Relaxed structures: Co2CrSi

Films of Co2CrSi with (110) faces were cut to different thicknesses. Each has the bulk's composition, and bare surfaces. Indices refer to the conventional cell of the ordered crystal (Fm-3m). The in-plane lattice was held at the bulk's, and all atoms relaxed.

The (110) surface of Co2CrSi (Fm-3m), 4.0 Å film, spin-polarized, relaxed in PBE:
8
Lattice="3.9841 0 0 0 5.6343 0 0 0 14.9911" pbc="T T F"
Cr 1.992 2.817 6.397
Si 1.992 0 6.529
Co 0 1.304 6.623
Co 0 4.33 6.623
Co 1.992 1.513 8.368
Co 1.992 4.121 8.368
Si 0 2.817 8.462
Cr 0 0 8.594

The (110) surface of Co2CrSi (Fm-3m), 6.0 Å film, spin-polarized, relaxed in PBE:
12
Lattice="3.9841 0 0 0 5.6343 0 0 0 16.9821" pbc="T T F"
Cr 1.992 2.817 6.384
Si 1.992 0 6.539
Co 0 1.37 6.644
Co 0 4.264 6.644
Cr 0 0 8.491
Co 1.992 1.444 8.491
Si 0 2.817 8.491
Co 1.992 4.19 8.491
Co 0 1.37 10.338
Co 0 4.264 10.338
Si 1.992 0 10.444
Cr 1.992 2.817 10.598

The (110) surface of Co2CrSi (Fm-3m), 8.0 Å film, spin-polarized, relaxed in PBE:
16
Lattice="3.9841 0 0 0 5.6343 0 0 0 18.9732" pbc="T T F"
Cr 1.992 2.817 6.371
Si 1.992 0 6.533
Co 0 1.393 6.656
Co 0 4.241 6.656
Cr 0 0 8.445
Co 1.992 1.438 8.519
Si 0 2.817 8.532
Co 1.992 4.197 8.519
Si 1.992 0 10.441
Co 0 1.379 10.454
Cr 1.992 2.817 10.528
Co 0 4.255 10.454
Co 1.992 1.424 12.317
Co 1.992 4.21 12.317
Si 0 2.817 12.44
Cr 0 0 12.603
